Relaxed structures: CuHf2Bi3

In CuHf2Bi3, one Cu atom in 4 was replaced by Zn, Pd or Hg. All runs used one cell of 24 atoms, in which the atoms and the lattice relaxed.

Zn substituting for Cu in CuHf2Bi3 (P-4m2), 1 in 4, relaxed in r2SCAN:
{"group": "I-4m2", "cell": {"a": 8.06, "c": 17.475}, "sites": [["Bi", "8g", 0.2459, 0.2459, 0.5], ["Bi", "8i", 0, 0.2515, 0.3141], ["Bi", "8i", 0, 0.2515, 0.8139], ["Cu", "2b", 0, 0, 0.5], ["Cu", "4f", 0, 0.5, 0.0038], ["Hf", "8i", 0, 0.2468, 0.1309], ["Hf", "8i", 0, 0.2487, 0.631], ["Zn", "2a", 0, 0, 0]]}

Zn substituting for Cu in CuHf2Bi3 (P-4m2), 1 in 4, relaxed in PBEsol:
{"group": "I-4m2", "cell": {"a": 7.985, "c": 17.296}, "sites": [["Bi", "8g", 0.246, 0.246, 0.5], ["Bi", "8i", 0, 0.2504, 0.8132], ["Bi", "8i", 0, 0.2505, 0.3131], ["Cu", "2b", 0, 0, 0.5], ["Cu", "4f", 0, 0.5, 0.0017], ["Hf", "8i", 0, 0.249, 0.1303], ["Hf", "8i", 0, 0.2499, 0.6305], ["Zn", "2a", 0, 0, 0]]}

Pd substituting for Cu in CuHf2Bi3 (P-4m2), 1 in 4, relaxed in r2SCAN:
{"group": "I-4m2", "cell": {"a": 8.069, "c": 17.42}, "sites": [["Bi", "8g", 0.2461, 0.2461, 0.5], ["Bi", "8i", 0, 0.2493, 0.8143], ["Bi", "8i", 0, 0.251, 0.3127], ["Cu", "2b", 0, 0, 0.5], ["Cu", "4f", 0, 0.5, 0.0021], ["Hf", "8i", 0, 0.2494, 0.632], ["Hf", "8i", 0, 0.2502, 0.1283], ["Pd", "2a", 0, 0, 0]]}

Pd substituting for Cu in CuHf2Bi3 (P-4m2), 1 in 4, relaxed in PBEsol:
{"group": "I-4m2", "cell": {"a": 7.991, "c": 17.256}, "sites": [["Bi", "8g", 0.2461, 0.2461, 0.5], ["Bi", "8i", 0, 0.2497, 0.8133], ["Bi", "8i", 0, 0.2513, 0.3118], ["Cu", "2b", 0, 0, 0.5], ["Cu", "4f", 0, 0.5, 0.0005], ["Hf", "8i", 0, 0.2487, 0.6311], ["Hf", "8i", 0, 0.2498, 0.1277], ["Pd", "2a", 0, 0, 0]]}

Hg substituting for Cu in CuHf2Bi3 (P-4m2), 1 in 4, relaxed in r2SCAN:
{"group": "I-4m2", "cell": {"a": 8.114, "c": 17.477}, "sites": [["Bi", "8g", 0.2369, 0.2369, 0.5], ["Bi", "8i", 0, 0.2484, 0.8156], ["Bi", "8i", 0, 0.2489, 0.3123], ["Cu", "2b", 0, 0, 0.5], ["Cu", "4f", 0, 0.5, 0.0061], ["Hf", "8i", 0, 0.2509, 0.6332], ["Hf", "8i", 0, 0.2556, 0.1307], ["Hg", "2a", 0, 0, 0]]}

Hg substituting for Cu in CuHf2Bi3 (P-4m2), 1 in 4, relaxed in PBEsol:
{"group": "I-4m2", "cell": {"a": 8.037, "c": 17.297}, "sites": [["Bi", "8g", 0.2374, 0.2374, 0.5], ["Bi", "8i", 0, 0.2476, 0.815], ["Bi", "8i", 0, 0.2484, 0.3117], ["Cu", "2b", 0, 0, 0.5], ["Cu", "4f", 0, 0.5, 0.0024], ["Hf", "8i", 0, 0.2517, 0.6327], ["Hf", "8i", 0, 0.2567, 0.1299], ["Hg", "2a", 0, 0, 0]]}
